Crystal record: HfCr2MoN4 (P3m1)

This crystal was built from HfW2MoN4 (P3m1; itself made from MoN by substitution) by replacing W by Cr.

The geometry is from PBE (VASP, 520 eV cutoff) under symmetry constraints. Single-point runs followed with r2SCAN (VASP). Values from the machine-learned potential MACE-MPA-0 follow a separate relaxation.

Computing times, on virtual CPUs of a shared server
Method | k-points | One run
PBE (VASP) | 15×15×3 | 4.6 min on 4 CPUs
r2SCAN (VASP) | 15×15×3 | 24 min on 4 CPUs
MACE-MPA-0 | n/a | under 1 s on 1 CPU
One run is the wall time to compute the 8-atom cell from scratch, at fixed geometry with those k-points, plus any analysis of its bands, orbitals and charges, which differs between methods.

Bulk HfCr2MoN4 was computed with parallel spins. At its relaxed geometry under PBE, one antiparallel start ends within 15 meV per magnetic atom, so the true order is left open.

data_HfCr2MoN4
_symmetry_space_group_name_H-M 'P3m1'
_symmetry_Int_Tables_number 156
_cell_length_a 2.936
_cell_length_b 2.936
_cell_length_c 10.637
_cell_angle_alpha 90
_cell_angle_beta 90
_cell_angle_gamma 120
loop_
_atom_site_label
_atom_site_fract_x
_atom_site_fract_y
_atom_site_fract_z
N1 0.6667 0.3333 0.123
N2 0.3333 0.6667 0.351
N3 0.6667 0.3333 0.6302
N4 0.3333 0.6667 0.8962
Mo1 0 0 0.7639
Hf1 0 0 0.4903
Cr1 0 0 0.0115
Cr2 0 0 0.234

Property | Method and value
Formation energy (eV/atom) | PBE gives −0.620, MACE-MPA-0 gives −0.626
Spin moment per atom (μB) | PBE gives 0.48, r2SCAN gives 0.52
Volume per atom (Å³) | PBE gives 9.93, MACE-MPA-0 gives 9.82
Bulk modulus (GPa) | MACE-MPA-0 gives 265

It has no band gap in PBE, and the states at the Fermi level are mainly Cr d and Mo d. Local-orbital PBE in the program SIESTA disagrees on the formation energy, giving −0.800 eV/atom.

At 0 K, MACE-MPA-0 finds it unstable, with imaginary vibration in a supercell of 32 atoms (down to 95i cm⁻¹).